Relaxed structures: MgCu4Bi

In MgCu4Bi, one Cu atom in 16 was replaced by Mn or Pt. All runs used one cell of 24 atoms, in which the atoms and the lattice relaxed.

Mn substituting for Cu in MgCu4Bi (F-43m), 1 in 16, spin-polarized, relaxed in r2SCAN:
{"group": "R3m", "cell": {"a": 10.122, "c": 12.618}, "sites": [["Bi", "3a", 0, 0, 0.2458], ["Bi", "9b", 0.1674, 0.3349, 0.5847], ["Cu", "9b", 0.083, 0.1661, 0.7936], ["Cu", "9b", 0.1667, 0.3334, 0.9591], ["Cu", "9b", 0.1684, 0.0842, 0.4542], ["Cu", "18c", 0.0015, 0.2509, 0.1242], ["Mg", "3a", 0, 0, 0.0006], ["Mg", "9b", 0.0064, 0.5032, 0.0031], ["Mn", "3a", 0, 0, 0.6243]]}

Mn substituting for Cu in MgCu4Bi (F-43m), 1 in 16, spin-polarized, relaxed in PBEsol:
{"group": "R3m", "cell": {"a": 10.058, "c": 12.507}, "sites": [["Bi", "3a", 0, 0, 0.2475], ["Bi", "9b", 0.0013, 0.5006, 0.2514], ["Cu", "9b", 0.0002, 0.5001, 0.6257], ["Cu", "9b", 0.0829, 0.1659, 0.7924], ["Cu", "9b", 0.1685, 0.0842, 0.4555], ["Cu", "18c", 0.0012, 0.2505, 0.1244], ["Mg", "3a", 0, 0, 0.9996], ["Mg", "9b", 0.0035, 0.5018, 0.0025], ["Mn", "3a", 0, 0, 0.6242]]}

Mn substituting for Cu in MgCu4Bi (F-43m), 1 in 16, spin-polarized, relaxed in r2SCAN+rVV10:
{"group": "R3m", "cell": {"a": 10.077, "c": 12.556}, "sites": [["Bi", "3a", 0, 0, 0.2461], ["Bi", "9b", 0.1674, 0.3348, 0.5846], ["Cu", "9b", 0.0831, 0.1661, 0.7936], ["Cu", "9b", 0.1667, 0.3335, 0.959], ["Cu", "9b", 0.1684, 0.0842, 0.4543], ["Cu", "18c", 0.0014, 0.2509, 0.1243], ["Mg", "3a", 0, 0, 0.0005], ["Mg", "9b", 0.006, 0.503, 0.0029], ["Mn", "3a", 0, 0, 0.6244]]}

Mn substituting for Cu in MgCu4Bi (F-43m), 1 in 16, spin-polarized, relaxed in HSE06:
{"group": "R3m", "cell": {"a": 10.243, "c": 12.784}, "sites": [["Bi", "3a", 0, 0, 0.2443], ["Bi", "9b", 0.1683, 0.3365, 0.5846], ["Cu", "9b", 0.083, 0.166, 0.7946], ["Cu", "9b", 0.1669, 0.3337, 0.959], ["Cu", "9b", 0.1679, 0.084, 0.4536], ["Cu", "18c", 0.0014, 0.2512, 0.124], ["Mg", "3a", 0, 0, 0.0012], ["Mg", "9b", 0.009, 0.5045, 0.0037], ["Mn", "3a", 0, 0, 0.6245]]}

Pt substituting for Cu in MgCu4Bi (F-43m), 1 in 16, relaxed in r2SCAN:
{"group": "R3m", "cell": {"a": 10.122, "c": 12.537}, "sites": [["Bi", "3a", 0, 0, 0.2498], ["Bi", "9b", 0.1681, 0.3362, 0.582], ["Cu", "9b", 0.0836, 0.1672, 0.7979], ["Cu", "9b", 0.167, 0.334, 0.9597], ["Cu", "9b", 0.1702, 0.0851, 0.4531], ["Cu", "18c", 0.0011, 0.2497, 0.1239], ["Mg", "3a", 0, 0, 0.004], ["Mg", "9b", 0.1714, 0.3428, 0.3325], ["Pt", "3a", 0, 0, 0.6272]]}

Pt substituting for Cu in MgCu4Bi (F-43m), 1 in 16, relaxed in PBEsol:
{"group": "R3m", "cell": {"a": 10.076, "c": 12.473}, "sites": [["Bi", "3a", 0, 0, 0.2496], ["Bi", "9b", 0.1676, 0.3353, 0.5824], ["Cu", "9b", 0.0837, 0.1673, 0.7976], ["Cu", "9b", 0.167, 0.3339, 0.9595], ["Cu", "9b", 0.1699, 0.085, 0.4532], ["Cu", "18c", 0.001, 0.2496, 0.1239], ["Mg", "3a", 0, 0, 0.0034], ["Mg", "9b", 0.1706, 0.3412, 0.3328], ["Pt", "3a", 0, 0, 0.6269]]}

Pt substituting for Cu in MgCu4Bi (F-43m), 1 in 16, relaxed in r2SCAN+rVV10:
{"group": "R3m", "cell": {"a": 10.074, "c": 12.483}, "sites": [["Bi", "3a", 0, 0, 0.2495], ["Bi", "9b", 0.168, 0.3359, 0.5821], ["Cu", "9b", 0.0836, 0.1672, 0.7981], ["Cu", "9b", 0.167, 0.3341, 0.9596], ["Cu", "9b", 0.17, 0.085, 0.4529], ["Cu", "18c", 0.001, 0.2498, 0.1239], ["Mg", "3a", 0, 0, 0.0038], ["Mg", "9b", 0.171, 0.342, 0.3326], ["Pt", "3a", 0, 0, 0.6271]]}

Pt substituting for Cu in MgCu4Bi (F-43m), 1 in 16, relaxed in HSE06:
{"group": "R3m", "cell": {"a": 10.216, "c": 12.647}, "sites": [["Bi", "3a", 0, 0, 0.2505], ["Bi", "9b", 0.1675, 0.335, 0.582], ["Cu", "9b", 0.0836, 0.1672, 0.7969], ["Cu", "9b", 0.1671, 0.3342, 0.9595], ["Cu", "9b", 0.1702, 0.0851, 0.4539], ["Cu", "18c", 0.001, 0.2495, 0.124], ["Mg", "3a", 0, 0, 0.0044], ["Mg", "9b", 0.173, 0.3461, 0.3324], ["Pt", "3a", 0, 0, 0.6271]]}
